Tetragonal Nb7Pt from first principles

Nb7Pt was modelled from V7Pt (I4/mmm) by replacing V by Nb.

How was it computed?
We optimised the atoms and lattice with plane-wave r2SCAN in VASP, keeping the symmetry. We then ran SOGGA11 (VASP) on the result. For comparison we relaxed it with PBEsol (VASP) and the machine-learned potential MACE-MPA-0.

Computing times, on virtual CPUs of a shared AMD EPYC server
Method | k-points | One run
r2SCAN (VASP) | 9×9×9 | 2 min on 12 CPUs
PBEsol (VASP) | 9×9×9 | 4.2 min on 2 CPUs
SOGGA11 (VASP) | 9×9×9 | 4.4 min on 2 CPUs
MACE-MPA-0 | n/a | under 1 s on 1 CPU
One run is the wall time to compute the 8-atom cell from scratch, at fixed geometry with those k-points, plus any analysis of its bands, orbitals and charges, which differs between methods.

SOGGA11 is a GGA of the Minnesota family, which keeps the gradient expansion to second order and was otherwise fitted to molecules. The density of states is a broadened average over interpolated bands, and can be 20% or more from the value at the Fermi level itself.

What does the calculation predict?
Method | Formation energy (eV/atom) | Volume per atom (Å³) | Bulk modulus (GPa) | Density of states at E_F (states/eV per atom)
r2SCAN | −0.222 | 17.52 | n/a | 0.74
PBEsol | −0.203 | 17.08 | n/a | 0.79
MACE-MPA-0 | −0.185 | 17.75 | 216 | n/a
SOGGA11 | n/a | n/a | n/a | 0.83

It has no band gap in r2SCAN, and the states at the Fermi level are mainly Nb d.

What is known of its stability?
At 0 K, MACE-MPA-0 finds no imaginary vibration in a supercell of 64 atoms.

Where are the atoms?
data_Nb7Pt
_symmetry_space_group_name_H-M 'I4/mmm'
_symmetry_Int_Tables_number 139
_cell_length_a 4.619
_cell_length_b 4.619
_cell_length_c 13.143
_cell_angle_alpha 90
_cell_angle_beta 90
_cell_angle_gamma 90
loop_
_atom_site_label
_atom_site_fract_x
_atom_site_fract_y
_atom_site_fract_z
Nb1 0 0 0
Nb2 0 0 0.2464
Nb3 0 0.5 0.1256
Pt1 0 0 0.5